Orthorhombic Ba4La2Fe7O15 from first principles

The starting structure is that of Ba4Y2Cu7O15 (Cmmm), with Cu replaced by Fe, and Y replaced by La.

Method
VASP relaxed the atoms and the lattice in PBE+U, with PBE PAW potentials (O, Fe_pv, Ba_sv_GW, La), a 520 eV cutoff, Gaussian smearing of 0.05 eV, U = 5.3 eV on Fe d and 6×5×5 k-points along the computed cell's own vectors. The spins are collinear and spin–orbit coupling is left out, so no moment has an orbital part. An atom's moment is the part within a sphere round it, so the atoms' moments needn't add up to the cell's. In a test, such moments on V to Ni lay typically 0.2 to 0.4 μB from measured ordered moments. In a test, a search of spin orders like the one below ended with antiparallel spins for three in four known antiferromagnets, and with parallel ones for seven in eight ferromagnets.

Computing times, on virtual CPUs of a shared Intel Xeon server
Method | k-points | Work | Runs | Total CPU time
PBE+U (VASP) | 6×5×5 | 1 cell of 28 atoms, relaxed | 6 | 60 h
A total includes any relaxation, mostly from another method's geometry, and further runs for band edges, spin states, other properties or references, whose cells and meshes can differ.

The PBE+U formation energy is against the pure elements, each relaxed by the same method but with no U on Fe. It includes the fitted corrections of Wang et al. (2021) that the Materials Project uses: −0.687 eV for each O and −2.256 eV for each Fe. In a test on known compounds, such values lay typically 0.05 eV per atom from measured enthalpies, and over 0.18 in one case of ten. It doesn't show whether the crystal is stable against other compounds.

Results
Net spin moment of the 28-atom cell: PBE+U gives 30.00 μB
Formation energy: PBE+U gives −2.379 eV/atom
Volume: PBE+U gives 14.92 Å³ per atom

In PBE+U the state given has parallel spins, and no gap or one of under 0.1 eV. Its spins started with sizes of 5 μB on Fe. The crystal was first relaxed from a start with parallel spins, and two other patterns of signs were then tried at that geometry. The first state is the one given. The nearest other had antiparallel spins that don't cancel, with a net moment of 5.07 μB for this cell, and lay 61 meV per atom of Fe above it. An order that wasn't tried may lie lower. The relaxation kept the symmetry of the atoms and their starting spins. Any distortions of under 0.02 Å were then averaged out.

Structure
The crystal is orthorhombic, Cmmm (No. 65), with a = 4.081 Å, b = 51.501 Å, c = 3.975 Å. These and the sites are of the conventional cell, and the computed one has 28 atoms.

Element | Site | Position | Spin moment in PBE+U (μB)
O | 4i | 0, 0.4149, 0 | 0.14
O | 4i | 0, 0.2692, 0 | 0.14
O | 4j | 0, 0.0852, 1/2 | 0.14
O | 4i | 0, 0.0396, 0 | 0.15
O | 4i | 0, 0.1908, 0 | 0.14
O | 4j | 0, 0.1451, 1/2 | 0.14
O | 4i | 0, 0.3545, 0 | 0.13
O | 2b | 0, 1/2, 0 | 0.10
Fe | 4i | 0, 0.0786, 0 | 4.09
Fe | 4i | 0, 0.1517, 0 | 4.08
Fe | 2a | 0, 0, 0 | 3.74
Fe | 4i | 0, 0.2298, 0 | 3.74
Ba | 4j | 0, 0.3096, 1/2 | 0.00
Ba | 4j | 0, 0.4590, 1/2 | 0.00
La | 4j | 0, 0.3846, 1/2 | −0.02